La2LuScO6 (R3)

This crystal was modelled from Y2LuScO6 (R3; itself made from Sc2O3 by substitution) by replacing Y by La.

Method
Structure relaxed by r2SCAN in the program VASP. Also run on that structure: mBJ (VASP). Relaxed separately: PBEsol (VASP).

Computing times, on virtual CPUs of a shared server
Method | k-points | One run
r2SCAN (VASP) | 5×5×5 | 6.5 min on 2 CPUs
PBEsol (VASP) | 5×5×5 | 5.3 min on 1 CPU
mBJ (VASP) | 5×5×5 | 36 min on 1 CPU
One run is the wall time to compute the 10-atom cell from scratch, at fixed geometry with those k-points, plus any analysis of its bands, orbitals and charges, which differs between methods.

Structure
The crystal is trigonal (R3). Its primitive cell in JSON:
{"lattice_angstrom": [[2.8894, 1.6682, 5.6126], [-2.8894, 1.6682, 5.6126], [0.0, -3.3364, 5.6126]], "species": ["O", "O", "O", "O", "O", "O", "Sc", "La", "La", "Lu"], "fractional": [[0.407, 0.0841, 0.7146], [0.8631, 0.2929, 0.6536], [0.2929, 0.6536, 0.8631], [0.7146, 0.407, 0.0841], [0.0841, 0.7146, 0.407], [0.6536, 0.8631, 0.2929], [0.6905, 0.6905, 0.6905], [0.4963, 0.4963, 0.4963], [0.2898, 0.2898, 0.2898], [0.0083, 0.0083, 0.0083]]}

Stability
At 0 K, the machine-learned potential SevenNet-l3i5 finds no imaginary vibration in a supercell of 80 atoms.

Properties
Property | Method and value
Band gap (eV) | r2SCAN gives 3.99, mBJ gives 4.53, PBEsol gives 3.49
Formation energy (eV/atom) | r2SCAN gives −3.716, PBEsol gives −3.481
Volume per atom (Å³) | r2SCAN gives 16.23, PBEsol gives 15.93
Harmonic-mean electron mass (m_e) | r2SCAN gives 0.717, PBEsol gives 0.666
Harmonic-mean hole mass (m_e) | r2SCAN gives 1.16, mBJ gives 1.50, PBEsol gives 1.10

In r2SCAN the gap is direct; the valence edge is mainly O p.